Computed properties of HfZrNbN3 (P3m1)

HfZrNbN3 was modelled from HfZrTiN3 (P3m1; itself made from HfN by substitution) by replacing Ti by Nb.

The geometry is from PBE (GPAW, 850 eV cutoff) under symmetry constraints. Values from the machine-learned potential PET-MAD-S 1.6 and r2SCAN (our DFT code) follow a separate relaxation.

Computing times, on virtual CPUs of a shared Intel Xeon (Granite Rapids) server
Method | k-points | One run
PBE (GPAW) | 13×13×5 | 2.3 min on 4 CPUs
r2SCAN (our DFT code) | 13×13×5 | not given
PET-MAD-S 1.6 | n/a | under 1 s on 1 CPU
One run is the wall time to compute the 6-atom cell from scratch, at fixed geometry with those k-points, plus any analysis of its bands, orbitals and charges, which differs between methods.

The density of states is a broadened average over interpolated bands, and can be 20% or more from the value at the Fermi level itself.

The crystal is trigonal (P3m1). Its primitive cell in fractional coordinates:
a, b, c = 3.199, 3.199, 7.786 Å; α, β, γ = 90°, 90°, 120°
N 0.3333 0.6667 0.1724
N 0 0 0.499
N 0.6667 0.3333 0.829
Nb 0.6667 0.3333 0.3321
Zr 0 0 0.0067
Hf 0.3333 0.6667 0.6609

Property | PBE | PET-MAD-S 1.6 | r2SCAN
Formation energy (eV/atom) | −1.488 | −1.695 | −1.658
Volume per atom (Å³) | 11.50 | 11.57 | 11.46
Bulk modulus (GPa) | n/a | 222 | n/a
Density of states at E_F (states/eV per atom) | 0.37 | n/a | 0.35

It has no band gap in PBE, and the states at the Fermi level are mainly Nb d and Zr d.

At 0 K, PET-MAD-S 1.6 finds it unstable, with imaginary vibration in a supercell of 24 atoms (down to 168i cm⁻¹).